Relaxed structures from a DFT study of As on N's site in AlN (P63mc)

They can include metastable forms and reference structures, such as a clean host or a free molecule. Learned potentials proposed many of the starting structures, and made any amorphous part.

A periodic cell (Al78AsN77, charge +6), relaxed in r2SCAN:
156
Lattice="10.8748 2.6908 4.9791 6.2141 5.3816 -9.9581 -1.5535 8.0724 9.9581" pbc="T T T"
As 7.497 6.427 -7.696
N 7.842 6.236 -5.69
N 10.784 6.234 -5.665
N 4.687 6.271 -5.585
Al 6.193 7.184 -4.965
Al 12.443 7.179 -4.988
Al 4.641 4.456 -4.943
Al 9.367 7.319 -4.869
N 4.667 4.49 -3.073
N 7.777 4.491 -3.052
N 6.238 7.155 -3.113
N 9.33 7.168 -3.05
N 12.407 7.16 -3.097
N 15.534 7.154 -3.094
N 7.77 9.851 -3.055
N 10.863 9.877 -3.08
N 13.965 9.87 -3.099
Al 3.116 3.604 -2.482
Al 6.202 3.589 -2.464
Al 13.943 6.224 -2.488
Al 4.664 6.278 -2.477
Al 6.208 8.951 -2.487
Al 9.331 8.982 -2.461
Al 12.375 8.967 -2.494
Al 7.767 6.283 -2.447
Al 10.881 6.267 -2.424
Al 15.224 8.793 -2.389
N 1.572 0.883 -0.588
N 3.109 3.582 -0.572
N 6.223 3.607 -0.592
N 4.664 6.27 -0.591
N 7.774 6.284 -0.579
N 13.983 6.28 -0.598
N 6.203 8.938 -0.605
N 9.346 8.955 -0.59
N 12.443 8.969 -0.603
N 4.662 11.652 -0.574
N 10.871 11.663 -0.568
N 13.986 11.654 -0.594
N 10.885 6.263 -0.535
N 7.768 11.633 -0.524
Al 3.117 1.804 -0.081
Al 7.766 9.786 -0.058
Al 6.205 12.539 -0.08
Al 4.669 4.49 0
Al 7.767 4.5 0.008
Al 3.122 7.175 -0.001
Al 6.207 7.156 0.012
Al 9.322 7.172 0.01
Al 12.441 7.185 0.007
Al 4.667 9.843 -0.005
Al 10.884 9.864 0.005
Al 13.963 9.886 0.025
Al 9.329 12.552 -0.031
Al 10.883 4.48 0.068
N 7.757 9.732 1.845
N 3.039 1.71 1.942
N 1.569 4.485 1.89
N 4.649 4.452 1.903
N 7.766 4.504 1.897
N 6.207 7.143 1.905
N 3.131 7.178 1.897
N 9.32 7.172 1.899
N 12.455 7.201 1.899
N 4.683 9.876 1.9
N 10.866 9.878 1.905
N 13.996 9.87 1.901
N 15.541 12.543 1.9
N 6.246 12.65 1.939
N 12.414 12.555 1.9
N 9.232 12.607 1.964
N 10.885 4.48 2.071
Al 7.791 11.439 2.27
Al 9.529 14.436 2.267
Al 9.249 3.535 2.43
Al 10.891 6.368 2.438
Al 3.107 3.635 2.521
Al 6.232 3.633 2.49
Al 1.591 6.33 2.497
Al 4.662 6.269 2.499
Al 7.77 6.284 2.493
Al 6.187 8.909 2.495
Al 9.349 8.936 2.491
Al 3.122 8.96 2.5
Al 12.442 8.99 2.499
Al 4.615 11.621 2.518
Al 10.897 11.647 2.514
Al 13.984 11.656 2.498
Al 12.479 14.329 2.491
Al 7.792 13.443 3.455
Al 10.857 4.493 4.283
N 7.76 11.766 4.293
N 0.019 3.567 4.381
N 3.109 3.619 4.396
N 6.201 3.573 4.385
N 9.294 3.561 4.365
N 1.563 6.27 4.393
N 4.665 6.289 4.395
N 7.771 6.278 4.392
N 10.88 6.311 4.371
N 3.111 8.96 4.399
N 6.223 8.988 4.387
N 9.323 8.991 4.386
N 12.439 8.97 4.395
N 4.634 11.64 4.394
N 10.897 11.646 4.4
N 13.989 11.658 4.391
N 12.41 14.334 4.388
Al 1.571 4.513 5.026
Al 4.681 4.521 4.988
Al 7.761 4.49 4.956
Al 3.115 7.175 5.001
Al 6.22 7.178 4.982
Al 9.31 7.182 4.959
Al 12.439 7.187 4.959
Al 4.652 9.83 4.999
Al 10.897 9.848 4.993
Al 1.576 9.866 4.993
Al 7.771 9.853 4.967
Al 12.456 12.537 4.995
Al 13.975 15.229 4.955
Al 6.111 12.447 5.088
Al 9.441 12.487 5.104
N 0.021 7.141 6.902
N 3.106 7.178 6.916
N 6.22 7.18 6.879
N 9.304 7.191 6.863
N 1.587 9.878 6.903
N 4.672 9.875 6.896
N 7.767 9.913 6.851
N 10.883 9.861 6.897
N 9.335 12.55 6.933
N 12.43 12.531 6.893
Al 0.081 8.923 7.398
Al 1.573 6.257 7.488
Al 4.67 6.288 7.479
Al 7.752 6.287 7.476
Al 3.136 8.971 7.481
Al 6.229 8.971 7.456
Al 9.3 9.02 7.465
Al 10.896 11.64 7.536
Al 7.774 11.666 7.533
Al 10.867 6.644 7.577
N 6.247 8.963 9.348
N 3.131 8.98 9.432
N 9.339 8.953 9.359
N 7.783 11.662 9.425
N 10.877 11.656 9.442
Al 4.734 9.899 9.897
Al 6.218 7.177 9.954
Al 9.293 7.176 9.982
Al 7.788 9.847 9.958
Al 10.886 9.844 9.971
N 4.78 9.934 11.804
N 7.794 9.834 11.854
Al 9.335 8.944 12.45

A periodic cell (Al78AsN77, charge +5, atomic moments summing to 0.5 μB), relaxed in r2SCAN:
156
Lattice="10.8748 2.6908 4.9791 6.2141 5.3816 -9.9581 -1.5535 8.0724 9.9581" pbc="T T T"
As 7.487 6.437 -7.783
N 7.826 6.248 -5.687
N 10.775 6.239 -5.653
N 4.658 6.277 -5.549
Al 6.178 7.195 -4.976
Al 12.43 7.19 -4.976
Al 4.624 4.477 -4.944
Al 9.344 7.32 -4.869
N 4.658 4.496 -3.064
N 6.229 7.161 -3.108
N 12.398 7.171 -3.086
N 15.547 7.217 -3.07
N 10.858 9.88 -3.068
N 13.937 9.884 -3.085
N 7.767 4.499 -3.048
N 9.32 7.175 -3.045
N 7.762 9.857 -3.049
Al 3.109 3.609 -2.472
Al 6.192 3.597 -2.46
Al 4.655 6.287 -2.475
Al 13.96 6.278 -2.478
Al 6.198 8.957 -2.487
Al 9.323 8.988 -2.457
Al 12.386 8.975 -2.478
Al 7.755 6.292 -2.444
Al 10.874 6.277 -2.422
Al 15.361 8.95 -2.416
N 1.571 0.886 -0.578
N 3.096 3.586 -0.563
N 6.212 3.613 -0.584
N 4.651 6.279 -0.583
N 7.762 6.291 -0.572
N 13.97 6.285 -0.586
N 6.191 8.952 -0.598
N 9.336 8.961 -0.582
N 12.426 8.975 -0.585
N 4.651 11.664 -0.564
N 10.866 11.669 -0.559
N 13.976 11.664 -0.581
N 10.875 6.271 -0.53
N 7.767 11.638 -0.531
Al 3.123 1.807 -0.057
Al 7.758 9.796 -0.051
Al 6.206 12.535 -0.059
Al 4.654 4.497 0.007
Al 7.757 4.507 0.012
Al 3.104 7.177 0.011
Al 6.195 7.167 0.014
Al 9.312 7.179 0.016
Al 12.432 7.193 0.018
Al 4.652 9.855 0.004
Al 10.875 9.87 0.015
Al 13.956 9.887 0.031
Al 9.323 12.556 -0.021
Al 10.876 4.488 0.066
N 1.522 4.444 1.914
N 4.636 4.467 1.91
N 7.755 4.512 1.902
N 3.099 7.171 1.911
N 6.189 7.155 1.909
N 9.31 7.174 1.905
N 12.444 7.202 1.91
N 7.753 9.729 1.852
N 4.661 9.881 1.909
N 10.856 9.883 1.918
N 13.979 9.877 1.915
N 6.261 12.588 1.946
N 12.405 12.566 1.913
N 15.526 12.553 1.914
N 3.114 1.729 1.952
N 9.233 12.608 1.969
N 10.879 4.486 2.077
Al 7.789 11.435 2.292
Al 9.541 14.441 2.288
Al 9.241 3.549 2.446
Al 3.096 3.628 2.529
Al 6.218 3.642 2.497
Al 1.553 6.293 2.507
Al 4.643 6.276 2.506
Al 7.754 6.293 2.5
Al 10.88 6.37 2.454
Al 6.173 8.923 2.5
Al 9.339 8.939 2.501
Al 3.102 8.962 2.506
Al 12.431 8.991 2.51
Al 4.614 11.638 2.524
Al 10.887 11.654 2.524
Al 13.973 11.662 2.508
Al 12.48 14.34 2.506
Al 7.762 13.468 3.436
Al 10.847 4.5 4.323
N 7.753 11.779 4.302
N 0.002 3.592 4.415
N 3.099 3.627 4.407
N 6.188 3.583 4.39
N 9.279 3.577 4.371
N 1.552 6.282 4.403
N 4.654 6.298 4.403
N 7.758 6.288 4.396
N 10.862 6.317 4.378
N 3.099 8.969 4.405
N 6.212 8.998 4.395
N 9.31 8.999 4.395
N 12.422 8.968 4.409
N 4.622 11.651 4.404
N 10.888 11.656 4.412
N 13.973 11.664 4.405
N 12.407 14.351 4.404
Al 1.549 4.519 5.021
Al 4.668 4.528 5
Al 7.746 4.502 4.978
Al 3.102 7.182 5.005
Al 6.208 7.188 4.99
Al 9.296 7.19 4.981
Al 12.42 7.181 4.984
Al 4.64 9.845 5.004
Al 1.564 9.876 4.999
Al 7.761 9.867 4.979
Al 10.884 9.857 5.007
Al 12.444 12.555 5.011
Al 13.971 15.254 4.982
Al 6.101 12.473 5.085
Al 9.422 12.502 5.103
N 0.014 7.149 6.909
N 3.101 7.184 6.918
N 6.205 7.191 6.886
N 9.28 7.214 6.877
N 1.58 9.883 6.909
N 4.666 9.883 6.9
N 7.762 9.921 6.864
N 10.872 9.875 6.907
N 9.324 12.56 6.937
N 12.425 12.565 6.908
Al 0.072 8.931 7.411
Al 1.567 6.262 7.489
Al 4.662 6.291 7.487
Al 7.741 6.296 7.484
Al 10.802 6.449 7.547
Al 3.13 8.976 7.485
Al 6.222 8.98 7.464
Al 9.302 9.013 7.48
Al 7.765 11.675 7.535
Al 10.891 11.657 7.535
N 3.131 8.981 9.427
N 6.241 8.972 9.356
N 9.327 8.971 9.374
N 7.774 11.671 9.431
N 10.869 11.665 9.442
Al 4.726 9.903 9.905
Al 6.212 7.185 9.966
Al 9.29 7.188 9.987
Al 7.78 9.857 9.97
Al 10.877 9.854 9.978
N 4.789 9.943 11.812
N 7.791 9.85 11.864
Al 9.329 8.954 12.462

A periodic cell (Al32AsN31, charge +3, atomic moments summing to 0.7 μB), relaxed in r2SCAN:
64
Lattice="7.7677 2.6908 -4.9791 -1.5535 8.0724 -4.9791 7.7677 2.6908 4.9791" pbc="T T T"
N 7.839 9.799 -8.051
N 4.665 9.871 -8.051
Al 6.241 9 -7.454
N 4.682 6.29 -5.558
N 7.78 6.321 -5.601
N 3.135 8.976 -5.576
N 6.237 8.982 -5.569
N 9.35 8.971 -5.571
N 10.909 11.672 -5.57
Al 4.654 4.516 -4.97
Al 0.039 7.16 -4.968
Al 3.13 7.187 -4.968
Al 6.206 7.199 -4.971
Al 9.348 7.191 -4.976
Al 4.685 9.839 -4.974
Al 7.793 9.829 -4.976
Al 10.891 9.882 -4.984
Al 12.45 12.563 -4.974
As 7.819 4.47 -3.288
N 1.565 4.485 -3.095
N 4.575 4.504 -3.073
N 10.985 4.49 -3.07
N 3.127 7.188 -3.076
N 9.339 7.203 -3.073
N 12.408 7.21 -3.079
N 6.174 7.272 -3.072
N 4.687 9.892 -3.091
N 7.801 9.852 -3.083
N 10.899 9.875 -3.091
N 13.962 9.905 -3.078
Al 3.06 3.583 -2.475
Al 1.624 6.245 -2.484
Al 4.663 6.298 -2.482
Al 10.884 6.276 -2.478
Al 3.191 8.96 -2.483
Al 6.214 9.044 -2.474
Al 9.376 9.008 -2.48
Al 12.431 8.992 -2.471
Al 10.888 11.626 -2.479
Al 9.663 3.411 -2.388
Al 5.886 3.465 -2.356
Al 7.73 6.655 -2.361
Al 0.032 1.802 -0.853
N 1.617 0.883 -0.635
N 3.114 3.587 -0.582
N 4.673 6.296 -0.591
N 10.895 6.285 -0.593
N 13.975 6.286 -0.613
N 6.239 9 -0.58
N 9.352 8.976 -0.599
N 6.218 3.605 -0.528
N 9.351 3.593 -0.536
N 7.774 6.298 -0.533
Al 3.157 1.805 0.012
Al 4.628 4.533 0.017
Al 7.787 4.496 0.027
Al 10.938 4.515 0.004
Al 6.178 7.215 0.019
Al 9.376 7.201 0.002
N 10.924 4.496 1.896
N 7.783 4.5 2.055
Al 9.438 3.543 2.392
Al 6.123 3.569 2.4
Al 7.759 6.404 2.399

A periodic cell (Al32AsN31, charge +3, atomic moments summing to 0.7 μB), relaxed in r2SCAN:
64
Lattice="7.7677 2.6908 -4.9791 -1.5535 8.0724 -4.9791 7.7677 2.6908 4.9791" pbc="T T T"
N 7.829 9.81 -8.049
N 4.686 9.873 -8.046
Al 6.247 8.981 -7.445
N 3.151 8.95 -5.576
N 6.249 8.944 -5.564
N 9.346 8.931 -5.557
N 10.909 11.637 -5.568
N 4.689 6.261 -5.54
N 7.787 6.192 -5.448
Al 4.665 4.481 -4.969
Al 0.047 7.146 -4.974
Al 3.136 7.161 -4.962
Al 4.694 9.818 -4.977
Al 7.795 9.809 -4.977
Al 10.893 9.851 -4.974
Al 12.448 12.538 -4.972
Al 6.195 7.174 -4.925
Al 9.371 7.159 -4.938
As 7.816 4.638 -3.414
N 4.588 4.492 -3.066
N 10.988 4.476 -3.079
N 3.119 7.163 -3.069
N 12.403 7.193 -3.078
N 7.808 9.818 -3.096
N 4.684 9.864 -3.1
N 10.904 9.859 -3.08
N 1.559 4.458 -3.045
N 9.337 7.18 -3.041
N 6.171 7.261 -3.035
N 13.974 9.875 -3.031
Al 3.079 3.56 -2.463
Al 1.615 6.233 -2.467
Al 4.658 6.286 -2.462
Al 10.888 6.257 -2.464
Al 3.189 8.936 -2.481
Al 6.213 9.036 -2.466
Al 9.38 8.993 -2.463
Al 10.903 11.62 -2.478
Al 9.637 3.434 -2.417
Al 5.928 3.479 -2.37
Al 12.43 8.966 -2.45
Al 7.724 6.661 -2.278
Al 0.058 1.67 -0.872
N 1.672 0.823 -0.699
N 3.122 3.56 -0.573
N 9.345 3.578 -0.56
N 13.957 6.236 -0.649
N 4.679 6.272 -0.573
N 10.893 6.266 -0.581
N 9.358 8.942 -0.578
N 6.244 8.974 -0.567
N 6.233 3.588 -0.538
N 7.775 6.292 -0.467
Al 3.162 1.769 -0.004
Al 4.637 4.505 0.024
Al 7.79 4.475 0.033
Al 10.943 4.493 -0.005
Al 9.383 7.177 0.04
Al 6.177 7.195 0.058
N 10.945 4.485 1.876
N 7.793 4.456 2.066
Al 6.106 3.536 2.399
Al 9.484 3.504 2.383
Al 7.762 6.338 2.406

A periodic cell (Al32AsN31, charge +6), relaxed in r2SCAN:
64
Lattice="7.7677 2.6908 -4.9791 -1.5535 8.0724 -4.9791 7.7677 2.6908 4.9791" pbc="T T T"
N 4.711 9.848 -8.093
N 7.772 9.823 -8.047
Al 6.217 8.964 -7.415
N 3.083 8.911 -5.595
N 10.902 11.621 -5.596
N 4.632 6.219 -5.527
N 6.195 8.959 -5.53
N 9.306 8.957 -5.537
N 7.754 6.185 -5.189
Al 6.125 7.188 -5.071
Al 9.38 7.184 -5.082
Al 3.086 7.134 -4.99
Al 4.608 9.822 -5.009
Al 7.75 9.821 -4.977
Al 10.87 9.854 -5.004
Al 12.443 12.52 -5.02
Al -0.011 7.198 -4.944
As 7.748 5.86 -3.344
N 4.683 4.455 -3.077
N 10.844 4.455 -3.084
N 3.111 7.128 -3.097
N 12.339 7.154 -3.078
N 4.587 9.844 -3.139
N 7.769 9.788 -3.084
N 10.929 9.85 -3.112
N 1.615 4.466 -2.964
N 6.35 7.104 -2.991
N 9.151 7.089 -2.976
N 13.924 9.859 -2.955
Al 9.411 9.047 -2.613
Al 6.118 9.068 -2.621
Al 4.646 6.221 -2.46
Al 3.098 8.915 -2.504
Al 10.904 11.618 -2.504
Al 6.01 3.435 -2.396
Al 9.554 3.42 -2.365
Al 3.137 3.521 -2.443
Al 10.847 6.213 -2.439
Al 1.587 6.251 -2.448
Al 12.396 8.908 -2.428
Al 7.759 7.643 -1.485
Al 0.001 1.734 -0.841
N 13.976 6.209 -0.654
N 6.31 8.823 -0.69
N 9.215 8.817 -0.685
N 1.579 0.843 -0.642
N 3.106 3.534 -0.563
N 6.217 3.577 -0.573
N 9.312 3.571 -0.551
N 4.617 6.226 -0.589
N 10.923 6.225 -0.569
N 7.763 6.324 -0.163
Al 3.101 1.747 -0.007
Al 7.761 4.422 0.026
Al 4.619 4.46 0.023
Al 10.934 4.452 0.013
Al 12.472 7.117 0.006
Al 5.994 7.131 0.174
Al 9.535 7.127 0.167
N 10.922 4.452 1.887
Al 7.766 6.312 1.921
N 7.761 4.441 2.082
Al 6.066 3.521 2.43
Al 9.441 3.509 2.435

A periodic cell (Al78AsN77, charge +6), relaxed in r2SCAN:
156
Lattice="10.8748 2.6908 4.9791 6.2141 5.3816 -9.9581 -1.5535 8.0724 9.9581" pbc="T T T"
Al 8.055 6.142 -7.321
N 4.678 6.313 -5.553
N 7.77 6.317 -5.53
N 10.875 6.293 -5.544
Al 12.433 7.184 -4.952
Al 4.695 4.482 -4.943
Al 7.753 4.484 -4.932
Al 6.221 7.216 -4.947
Al 9.364 7.18 -4.89
N 4.67 4.505 -3.069
N 7.754 4.51 -3.051
N 6.219 7.201 -3.07
N 15.545 7.193 -3.083
N 10.875 9.882 -3.065
N 13.999 9.897 -3.092
N 9.342 7.178 -2.994
N 12.427 7.182 -3.022
N 7.794 9.868 -2.982
Al 3.142 3.595 -2.49
Al 6.207 3.588 -2.477
Al 4.678 6.29 -2.472
Al 7.752 6.295 -2.463
Al 13.981 6.256 -2.492
Al 12.396 8.991 -2.482
Al 10.884 6.283 -2.405
Al 15.273 8.831 -2.365
Al 6.216 8.97 -2.429
Al 9.352 8.982 -2.419
N 1.583 0.905 -0.642
N 3.109 3.594 -0.585
N 6.206 3.582 -0.586
N 4.674 6.278 -0.585
N 7.754 6.277 -0.576
N 14.021 6.293 -0.599
N 12.444 9.003 -0.587
N 4.667 11.697 -0.569
N 7.76 11.686 -0.555
N 10.862 11.673 -0.585
N 13.964 11.662 -0.561
N 6.217 8.979 -0.549
N 9.328 8.997 -0.543
N 10.886 6.27 -0.354
Al 1.628 4.545 -0.088
Al 3.122 1.799 -0.014
Al 10.873 4.404 -0.007
Al 4.674 4.492 0.008
Al 7.739 4.483 -0.01
Al 3.162 7.216 -0.037
Al 6.207 7.185 0.021
Al 9.233 7.23 -0.01
Al 12.528 7.235 -0.025
Al 4.668 9.892 0.014
Al 7.759 9.893 0.026
Al 10.877 9.896 0.028
Al 6.211 12.583 0.008
Al 9.32 12.573 0.02
Al 12.393 12.563 0.022
Al 13.968 9.89 0.057
Al 10.887 6.332 1.836
N 3.106 1.826 1.898
N 1.435 4.476 1.941
N 4.614 4.489 1.915
N 7.73 4.493 1.883
N 3.193 7.223 1.861
N 6.221 7.183 1.912
N 9.292 7.204 1.921
N 12.477 7.214 1.905
N 4.673 9.906 1.907
N 7.764 9.883 1.925
N 10.881 9.882 1.932
N 13.994 9.886 1.934
N 6.209 12.59 1.907
N 9.316 12.581 1.92
N 12.419 12.558 1.917
N 15.521 12.566 1.992
N 10.879 4.468 2.069
Al 1.677 6.435 2.343
Al 9.2 3.513 2.408
Al 6.185 3.589 2.498
Al 4.696 6.28 2.497
Al 7.747 6.277 2.483
Al 3.143 9.012 2.482
Al 6.208 8.978 2.487
Al 9.317 9.008 2.486
Al 12.438 9.008 2.498
Al 4.671 11.673 2.513
Al 7.788 11.657 2.499
Al 10.866 11.682 2.513
Al 13.957 11.675 2.545
Al 12.425 14.339 2.502
Al 9.374 14.361 2.511
Al 3.119 3.578 2.559
Al 10.871 4.473 4.133
N 9.292 3.583 4.323
N 1.457 6.163 4.269
N 3.125 3.573 4.436
N 6.217 3.592 4.404
N 4.645 6.271 4.39
N 7.761 6.283 4.392
N 3.096 8.943 4.372
N 6.197 8.969 4.384
N 9.307 9.007 4.415
N 12.438 9.002 4.418
N 4.667 11.67 4.4
N 7.758 11.707 4.399
N 10.867 11.682 4.423
N 13.981 11.69 4.419
N 12.433 14.369 4.408
N 0.001 3.664 4.531
N 10.872 6.234 4.765
Al 9.244 7.239 4.879
Al 7.709 9.913 4.93
Al 10.874 9.901 4.946
Al 4.683 4.492 5.002
Al 7.765 4.488 4.954
Al 3.114 7.167 4.966
Al 6.194 7.186 4.978
Al 1.591 9.883 4.968
Al 4.651 9.863 4.977
Al 9.318 12.579 5.012
Al 12.429 12.575 4.992
Al 13.988 15.261 4.972
Al 1.655 4.412 5.156
As 10.868 5.924 6.642
N 7.685 9.922 6.84
N 0.017 7.14 6.866
N 3.089 7.168 6.853
N 6.242 7.179 6.88
N 9.433 7.172 6.914
N 10.878 9.836 6.893
N 1.585 9.887 6.854
N 4.648 9.873 6.871
N 12.429 12.548 6.896
N 9.321 12.57 6.944
Al 9.204 9.125 7.314
Al 0.129 8.912 7.412
Al 1.576 6.275 7.528
Al 4.659 6.291 7.477
Al 7.747 6.278 7.523
Al 3.123 8.968 7.467
Al 6.17 8.972 7.462
Al 7.736 11.703 7.484
Al 10.882 11.683 7.487
Al 10.877 7.779 8.395
N 9.428 8.86 9.248
N 3.108 8.976 9.367
N 6.22 8.959 9.353
N 7.775 11.626 9.397
N 10.888 11.651 9.399
Al 7.76 9.818 9.927
Al 4.664 9.868 9.959
Al 10.891 9.896 9.997
Al 9.224 7.104 10.131
N 7.788 9.82 11.809
N 4.675 9.878 11.862
Al 9.327 8.973 12.493

A periodic cell (Al32AsN31, charge +5, atomic moments summing to 0.6 μB), relaxed in r2SCAN:
64
Lattice="7.7677 2.6908 -4.9791 -1.5535 8.0724 -4.9791 7.7677 2.6908 4.9791" pbc="T T T"
N 7.774 9.829 -8.056
N 4.708 9.863 -8.075
Al 6.224 8.964 -7.404
N 3.097 8.916 -5.597
N 10.903 11.618 -5.58
N 4.655 6.238 -5.508
N 6.204 8.941 -5.529
N 9.299 8.935 -5.529
N 7.759 6.123 -5.147
Al 4.703 4.447 -4.959
Al 3.095 7.138 -4.978
Al 9.359 7.164 -5.034
Al 4.623 9.816 -5.002
Al 7.748 9.823 -4.986
Al 10.857 9.846 -4.989
Al 12.446 12.525 -5.004
Al 6.149 7.181 -4.905
As 7.989 5.533 -3.365
N 4.667 4.479 -3.066
N 10.908 4.459 -3.084
N 3.087 7.136 -3.086
N 12.348 7.187 -3.075
N 7.768 9.813 -3.096
N 10.908 9.846 -3.094
N 4.579 9.885 -3.135
N 1.6 4.473 -2.995
N 9.181 7.026 -2.965
N 6.2 7.258 -2.979
N 13.922 9.871 -2.975
Al 6.102 9.107 -2.582
Al 9.381 9.051 -2.553
Al 4.652 6.27 -2.459
Al 3.12 8.915 -2.493
Al 10.9 11.627 -2.502
Al 3.121 3.543 -2.449
Al 6 3.462 -2.391
Al 9.534 3.462 -2.431
Al 10.888 6.213 -2.431
Al 1.574 6.252 -2.446
Al 12.406 8.938 -2.405
Al 7.642 7.422 -1.706
Al 0.015 1.713 -0.87
N 1.601 0.826 -0.658
N 9.246 8.841 -0.673
N 6.286 8.857 -0.664
N 3.098 3.539 -0.562
N 6.212 3.577 -0.566
N 9.314 3.577 -0.581
N 4.61 6.236 -0.578
N 10.92 6.239 -0.563
N 13.973 6.216 -0.646
N 7.743 6.313 -0.201
Al 3.117 1.746 -0.008
Al 7.762 4.418 0.012
Al 4.613 4.473 0.022
Al 10.929 4.46 -0.001
Al 7.765 9.849 0.011
Al 9.492 7.153 0.118
Al 5.99 7.168 0.162
N 10.925 4.47 1.877
Al 7.756 6.319 1.891
N 7.763 4.448 2.069
Al 6.062 3.544 2.432
Al 9.454 3.516 2.424

A periodic cell (Al32AsN31, charge +6), relaxed in HSE06:
64
Lattice="7.7677 2.6908 -4.9791 -1.5535 8.0724 -4.9791 7.7677 2.6908 4.9791" pbc="T T T"
N 4.713 9.849 -8.095
N 7.772 9.824 -8.048
Al 6.217 8.964 -7.414
N 3.084 8.91 -5.597
N 10.903 11.621 -5.597
N 4.631 6.221 -5.524
N 6.195 8.959 -5.528
N 9.303 8.956 -5.536
N 7.753 6.177 -5.181
Al 6.127 7.188 -5.07
Al 9.376 7.183 -5.076
Al 3.084 7.135 -4.99
Al 4.607 9.822 -5.01
Al 7.75 9.822 -4.975
Al 10.867 9.853 -5.008
Al 12.442 12.519 -5.022
Al -0.011 7.195 -4.946
As 7.745 5.872 -3.345
N 4.687 4.456 -3.077
N 10.839 4.456 -3.085
N 3.109 7.129 -3.098
N 12.339 7.155 -3.079
N 4.585 9.844 -3.139
N 7.769 9.786 -3.082
N 10.93 9.85 -3.114
N 1.617 4.467 -2.962
N 6.353 7.099 -2.984
N 9.147 7.081 -2.97
N 13.923 9.859 -2.953
Al 9.413 9.044 -2.616
Al 6.117 9.067 -2.623
Al 4.646 6.224 -2.461
Al 3.095 8.916 -2.506
Al 10.906 11.618 -2.506
Al 6.015 3.436 -2.398
Al 9.548 3.42 -2.366
Al 3.138 3.522 -2.441
Al 10.847 6.215 -2.439
Al 1.586 6.251 -2.447
Al 12.396 8.908 -2.426
Al 7.758 7.648 -1.481
Al 0.004 1.732 -0.842
N 13.978 6.207 -0.654
N 6.311 8.821 -0.691
N 9.214 8.814 -0.687
N 1.581 0.839 -0.643
N 3.105 3.535 -0.56
N 6.219 3.577 -0.574
N 9.312 3.572 -0.551
N 4.615 6.225 -0.589
N 10.925 6.225 -0.569
N 7.762 6.325 -0.164
Al 3.101 1.747 -0.009
Al 7.762 4.423 0.023
Al 4.62 4.459 0.023
Al 10.935 4.452 0.012
Al 12.475 7.117 0.005
Al 5.987 7.134 0.177
Al 9.54 7.129 0.17
N 10.925 4.454 1.886
Al 7.767 6.313 1.921
N 7.761 4.441 2.079
Al 6.067 3.522 2.428
Al 9.442 3.509 2.432

A periodic cell (Al32AsN31, charge +5, net moment 1 μB), relaxed in HSE06:
64
Lattice="7.7677 2.6908 -4.9791 -1.5535 8.0724 -4.9791 7.7677 2.6908 4.9791" pbc="T T T"
N 4.615 9.917 -8.072
N 7.785 9.956 -8.001
Al 6.144 8.979 -7.46
Al 3.078 8.979 -7.415
Al 9.341 10.752 -6.468
N 7.712 6.35 -5.579
N 6.166 8.987 -5.588
N 9.289 9.077 -5.637
N 10.765 11.634 -5.637
N 4.594 6.317 -5.54
N 3.068 9.013 -5.508
Al 7.647 4.554 -5.204
Al 4.592 4.542 -4.978
Al 3.049 7.209 -4.979
Al 6.13 7.207 -4.978
Al 9.277 7.201 -4.989
Al 4.653 9.919 -5.037
Al 12.384 12.583 -4.989
Al 7.637 9.79 -4.863
Al 10.963 9.816 -4.842
N 1.494 4.374 -3.144
N 4.529 4.543 -3.082
N 9.255 7.189 -3.093
N 12.38 7.19 -3.086
N 6.098 7.26 -3.082
N 13.946 9.902 -3.086
N 4.728 9.973 -3.145
N 10.808 4.427 -3.023
N 2.959 7.262 -2.993
N 7.753 9.891 -3.023
N 10.848 9.882 -3.013
As 9.075 3.732 -2.68
Al 1.528 6.076 -2.689
Al 3.27 9.094 -2.689
Al 3.046 3.584 -2.452
Al 5.997 3.606 -2.497
Al 4.595 6.317 -2.456
Al 10.832 6.335 -2.481
Al 7.643 6.458 -2.497
Al 6.187 9.025 -2.452
Al 12.409 8.981 -2.453
Al 9.299 8.99 -2.436
N 9.391 3.548 -0.666
N 3.06 3.624 -0.563
N 6.215 3.631 -0.648
N 4.649 6.285 -0.577
N 7.73 6.256 -0.648
N 10.836 6.311 -0.609
N 13.892 6.292 -0.6
N 6.16 8.993 -0.563
N 1.471 0.945 -0.511
N 9.264 8.981 -0.529
Al 9.272 7.156 -0.058
Al 3.06 1.833 -0.036
Al 4.637 4.504 0.004
Al 7.724 4.51 0.007
Al 6.186 7.187 0.004
Al 7.711 9.889 -0.036
Al 10.876 4.636 0.116
N 7.748 4.497 1.903
N 10.846 4.486 1.956
Al 6.167 3.646 2.466
Al 9.286 3.609 2.517
Al 7.694 6.29 2.467
